Relaxed structures: TiNbO4

Films of TiNbO4 with (100) faces were cut to different thicknesses. Each has the bulk's composition, and bare surfaces. The in-plane lattice was held at the bulk's, and all atoms relaxed.

The (100) surface of TiNbO4 (P-421m), 4.8 Å film, spin-polarized, relaxed in PBE:
12
Lattice="4.7664 0 0 0 6.0195 0 0 0 17.282" pbc="T T F"
O 4.219 2.208 6.352
O 3.926 5.318 6.512
Nb 4.505 3.761 7.394
Ti 4.536 0.767 7.548
O 0.957 5.25 8.294
O 0.924 2.292 8.418
O 3.307 3.728 8.864
O 3.34 0.77 8.988
Ti 2.152 5.252 9.734
Nb 2.121 2.259 9.888
O 1.542 0.702 10.77
O 1.836 3.811 10.93

The (100) surface of TiNbO4 (P-421m), 7.2 Å film, relaxed in PBE:
18
Lattice="4.7664 0 0 0 6.0195 0 0 0 19.6658" pbc="T T F"
O 4.229 2.259 6.476
O 4.205 5.272 6.459
Ti 0.025 0.741 7.483
Nb 4.686 3.78 7.525
O 1.179 2.277 8.253
O 1.166 5.255 8.268
O 3.537 0.739 8.821
O 3.439 3.764 8.899
Nb 2.383 2.088 9.833
Ti 2.383 5.448 9.833
O 1.229 0.739 10.845
O 1.327 3.764 10.767
O 3.588 2.277 11.412
O 3.6 5.255 11.398
Nb 0.08 3.78 12.14
Ti 4.742 0.741 12.182
O 0.537 2.259 13.19
O 0.562 5.272 13.206

The (100) surface of TiNbO4 (P-421m), 9.5 Å film, relaxed in PBE:
24
Lattice="4.7664 0 0 0 6.0195 0 0 0 22.0495" pbc="T T F"
O 4.195 5.26 6.434
O 4.138 2.232 6.473
Ti 4.67 0.73 7.494
Nb 4.6 3.752 7.531
O 1.064 2.267 8.285
O 1.02 5.249 8.327
O 3.37 0.688 8.779
O 3.301 3.776 8.829
Nb 2.358 2.112 9.894
Ti 2.216 5.424 9.871
O 1.28 3.693 10.747
O 1.153 0.853 10.805
O 3.536 5.166 11.244
O 3.663 2.327 11.303
Ti 4.599 0.595 12.178
Nb 4.741 3.907 12.156
O 0.918 2.243 13.221
O 0.987 5.331 13.27
O 3.403 0.77 13.722
O 3.448 3.752 13.764
Nb 2.217 2.267 14.519
Ti 2.287 5.289 14.556
O 1.811 0.759 15.615
O 1.755 3.787 15.577
